Relaxed structures: Ru3IrCo3

The amount of Ni in Ru3IrCo3 was varied, by putting it in place of one Co atom (site 1 of 6) in cells of 42 and 14 atoms. In each cell the atoms and the lattice relaxed.

Ru3IrCo3 (P3m1), spin-polarized, relaxed in HSEsol (doubtful):
{"group": "P3m1", "cell": {"a": 2.654, "c": 29.167}, "sites": [["Co", "1b", "1/3", "2/3", 0.401], ["Co", "1b", "1/3", "2/3", 0.5371], ["Co", "1c", "2/3", "1/3", 0.0364], ["Co", "1c", "2/3", "1/3", 0.1779], ["Co", "1c", "2/3", "1/3", 0.4659], ["Co", "1c", "2/3", "1/3", 0.6017], ["Ir", "1b", "1/3", "2/3", 0.2522], ["Ir", "1c", "2/3", "1/3", 0.3273], ["Ru", "1b", "1/3", "2/3", 0.1071], ["Ru", "1b", "1/3", "2/3", 0.6758], ["Ru", "1b", "1/3", "2/3", 0.8189], ["Ru", "1b", "1/3", "2/3", 0.9615], ["Ru", "1c", "2/3", "1/3", 0.7461], ["Ru", "1c", "2/3", "1/3", 0.8913]]}

Ni substituting for Co (site 1 of 6) in Ru3IrCo3 (P3m1), 5.56% Ni, spin-polarized, relaxed in PBEsol:
{"group": "P31m", "cell": {"a": 4.575, "c": 28.654}, "sites": [["Co", "1a", 0, 0, 0.4008], ["Co", "1a", 0, 0, 0.5335], ["Co", "1a", 0, 0, 0.8215], ["Co", "2b", "1/3", "2/3", 0.4009], ["Co", "2b", "1/3", "2/3", 0.5335], ["Co", "2b", "1/3", "2/3", 0.8214], ["Co", "2b", "1/3", "2/3", 0.9608], ["Co", "3c", 0, 0.3332, 0.4668], ["Co", "3c", 0, 0.3334, 0.5995], ["Ir", "1a", 0, 0, 0.6713], ["Ir", "2b", "1/3", "2/3", 0.6713], ["Ir", "3c", 0, 0.3334, 0.7499], ["Ni", "1a", 0, 0, 0.961], ["Ru", "1a", 0, 0, 0.1058], ["Ru", "1a", 0, 0, 0.2561], ["Ru", "2b", "1/3", "2/3", 0.1059], ["Ru", "2b", "1/3", "2/3", 0.2562], ["Ru", "3c", 0, 0.3333, 0.3301], ["Ru", "3c", 0, 0.3333, 0.181], ["Ru", "3c", 0, 0.3335, 0.8906], ["Ru", "3c", 0, 0.3337, 0.0321]]}

Ni substituting for Co (site 1 of 6) in Ru3IrCo3 (P3m1), 16.7% Ni, spin-polarized, relaxed in PBEsol:
14
Lattice="2.6415 0 0 -1.3207 2.2876 0 0 0 28.6758" pbc="T T T"
Ni 1.321 0.763 1.118
Ru 0 1.525 3.146
Co 1.321 0.763 5.118
Ir 0 1.525 7.172
Ir 1.321 0.763 9.433
Co 0 1.525 11.496
Co 1.321 0.763 13.383
Co 0 1.525 15.294
Co 1.321 0.763 17.183
Ru 0 1.525 19.21
Ru 1.321 0.763 21.325
Ru 0 1.525 23.481
Ru 1.321 0.763 25.634
Ru 0 1.525 27.735
